Computed properties of GaIn2BBi4 (P3m1)

GaIn2BBi4 was built from GaAl2BN4 (P3m1; itself made from GaN by substitution) by replacing N by Bi, then replacing Al by In.

The geometry is from PBE (VASP, 520 eV cutoff) under symmetry constraints. Values from the machine-learned potential PET-OMat-S follow a separate relaxation.

Computing times, on virtual CPUs of a shared server
Method | k-points | One run
PBE (VASP) | 11×11×3 | 4.7 min on 4 CPUs
PET-OMat-S | n/a | under 1 s on 1 CPU
One run is the wall time to compute the 8-atom cell from scratch, at fixed geometry with those k-points, plus any analysis of its bands, orbitals and charges, which differs between methods.

A machine-learned potential finds that this structure, once disturbed, distorts and gains at least 73 meV per atom.

The crystal is trigonal (P3m1). Its primitive cell in extended XYZ format, in Å:
8
Lattice="4.5147 0 0 -2.2574 3.9099 0 0 0 15.1655" pbc="T T T"
B 0 0 3.719
Bi 0 0 6.135
Bi 2.257 1.303 3.067
Bi 0 0 14.476
Bi 2.257 1.303 10.303
In 2.257 1.303 7.381
In 0 0 11.53
Ga 2.257 1.303 0.26

Formation energy (eV/atom): PBE gives 0.369, PET-OMat-S gives 0.379
Volume per atom (Å³): PBE gives 33.46, PET-OMat-S gives 33.68
Bulk modulus (GPa): PET-OMat-S gives 36

It has no band gap in PBE.

At 0 K, PET-OMat-S finds a vibration that is very soft or unstable. In PBE it is unstable against its elements.